Relaxed structures: Sr3Zn2Sn2

Films of Sr3Zn2Sn2 were cut with (010) or (100) faces. Each has the bulk's composition, and bare surfaces. Indices refer to the conventional cell of the ordered crystal (Immm). The in-plane lattice was held at the bulk's, and all atoms relaxed.

The (010) surface of Sr3Zn2Sn2 (Immm), 12.0 Å film, relaxed in r2SCAN:
35
Lattice="19.3202 0 0 0 4.601 0 0 0 22.6319" pbc="T T F"
Zn 1.309 2.304 6.39
Zn 18.011 2.304 6.39
Sn 2.563 0.004 6.455
Sn 16.757 0.004 6.455
Sr 5.893 0.004 6.61
Sr 13.427 0.004 6.61
Sr 9.66 2.304 6.998
Sr 0 0.004 8.799
Zn 8.431 0.004 8.908
Zn 10.889 0.004 8.908
Sr 3.407 2.304 8.903
Sn 6.869 2.304 8.857
Sn 12.451 2.304 8.857
Sr 15.913 2.304 8.903
Sn 2.544 0.004 11.316
Sr 6.056 0.004 11.316
Sr 13.264 0.004 11.316
Sn 16.776 0.004 11.316
Zn 1.204 2.304 11.316
Sr 9.66 2.304 11.316
Zn 18.116 2.304 11.316
Zn 8.431 0.004 13.724
Zn 10.889 0.004 13.724
Sr 3.407 2.304 13.729
Sr 15.913 2.304 13.729
Sr 0 0.004 13.833
Sn 6.869 2.304 13.775
Sn 12.451 2.304 13.775
Sr 9.66 2.304 15.634
Sr 5.893 0.004 16.022
Sr 13.427 0.004 16.022
Sn 2.563 0.004 16.177
Sn 16.757 0.004 16.177
Zn 1.309 2.304 16.242
Zn 18.011 2.304 16.242

The (010) surface of Sr3Zn2Sn2 (Immm), 12.0 Å film, relaxed in PBEsol:
35
Lattice="19.1512 0 0 0 4.56 0 0 0 22.6319" pbc="T T F"
Sn 2.554 0.004 6.511
Sn 16.597 0.004 6.511
Zn 1.268 2.284 6.482
Zn 17.883 2.284 6.482
Sr 5.855 0.004 6.685
Sr 13.296 0.004 6.685
Sr 9.576 2.283 7.078
Sr 0 0.004 8.852
Sr 3.377 2.284 8.939
Sn 6.807 2.283 8.909
Sn 12.345 2.283 8.909
Sr 15.775 2.284 8.939
Zn 8.352 0.004 8.972
Zn 10.799 0.004 8.972
Sn 2.544 0.004 11.316
Sr 5.977 0.004 11.316
Sr 13.175 0.004 11.316
Sn 16.607 0.004 11.316
Zn 1.195 2.284 11.316
Sr 9.576 2.284 11.316
Zn 17.956 2.284 11.316
Zn 8.352 0.004 13.659
Zn 10.799 0.004 13.659
Sr 3.377 2.283 13.693
Sn 6.807 2.284 13.723
Sn 12.345 2.284 13.723
Sr 15.775 2.283 13.693
Sr 0 0.004 13.78
Sr 9.576 2.284 15.553
Sr 5.855 0.004 15.947
Sr 13.296 0.004 15.947
Sn 2.554 0.004 16.121
Sn 16.597 0.004 16.121
Zn 1.268 2.284 16.15
Zn 17.883 2.284 16.15

The (100) surface of Sr3Zn2Sn2 (Immm), 11.4 Å film, relaxed in r2SCAN:
35
Lattice="19.3202 0 0 0 4.8787 0 0 0 22.1155" pbc="T T F"
Sr 9.66 2.436 6.305
Zn 1.199 2.436 6.508
Zn 18.121 2.436 6.508
Sr 3.629 4.875 6.512
Sn 7.07 4.875 6.503
Sn 12.251 4.875 6.503
Sr 15.691 4.875 6.512
Sn 2.654 2.436 8.731
Sr 6.185 2.436 8.746
Sr 13.135 2.436 8.746
Sn 16.666 2.436 8.731
Sr 0 4.875 8.796
Zn 8.441 4.875 8.758
Zn 10.879 4.875 8.758
Zn 1.214 2.436 11.058
Sr 9.66 2.436 11.058
Zn 18.106 2.436 11.058
Sr 3.551 4.875 11.058
Sn 7.044 4.875 11.058
Sn 12.276 4.875 11.058
Sr 15.769 4.875 11.058
Sr 0 4.875 13.32
Sn 2.654 2.436 13.384
Sr 6.185 2.436 13.37
Sr 13.135 2.436 13.37
Sn 16.666 2.436 13.384
Zn 8.441 4.875 13.358
Zn 10.879 4.875 13.358
Zn 1.199 2.436 15.608
Zn 18.121 2.436 15.608
Sr 3.629 4.875 15.604
Sn 7.07 4.875 15.613
Sn 12.251 4.875 15.613
Sr 15.691 4.875 15.604
Sr 9.66 2.436 15.811

The (100) surface of Sr3Zn2Sn2 (Immm), 11.4 Å film, relaxed in PBEsol:
35
Lattice="19.1512 0 0 0 4.8005 0 0 0 22.1155" pbc="T T F"
Sr 9.576 2.397 6.381
Zn 1.194 2.397 6.538
Zn 17.958 2.397 6.538
Sn 6.996 4.797 6.523
Sn 12.155 4.797 6.523
Sr 3.591 4.797 6.556
Sr 15.56 4.797 6.556
Sn 2.641 2.397 8.758
Sr 6.116 2.397 8.77
Sr 13.035 2.397 8.77
Sn 16.511 2.397 8.758
Sr 0 4.797 8.822
Zn 8.364 4.797 8.778
Zn 10.788 4.797 8.778
Zn 1.208 2.397 11.058
Sr 9.576 2.397 11.058
Zn 17.943 2.397 11.058
Sr 3.523 4.797 11.058
Sn 6.973 4.797 11.058
Sn 12.178 4.797 11.058
Sr 15.628 4.797 11.058
Sr 6.116 2.397 13.346
Sr 13.035 2.397 13.346
Sr 0 4.797 13.293
Zn 8.364 4.797 13.338
Zn 10.788 4.797 13.338
Sn 2.641 2.397 13.357
Sn 16.511 2.397 13.357
Zn 1.194 2.397 15.578
Zn 17.958 2.397 15.578
Sr 3.591 4.797 15.559
Sn 6.996 4.797 15.593
Sn 12.155 4.797 15.593
Sr 15.56 4.797 15.559
Sr 9.576 2.397 15.734
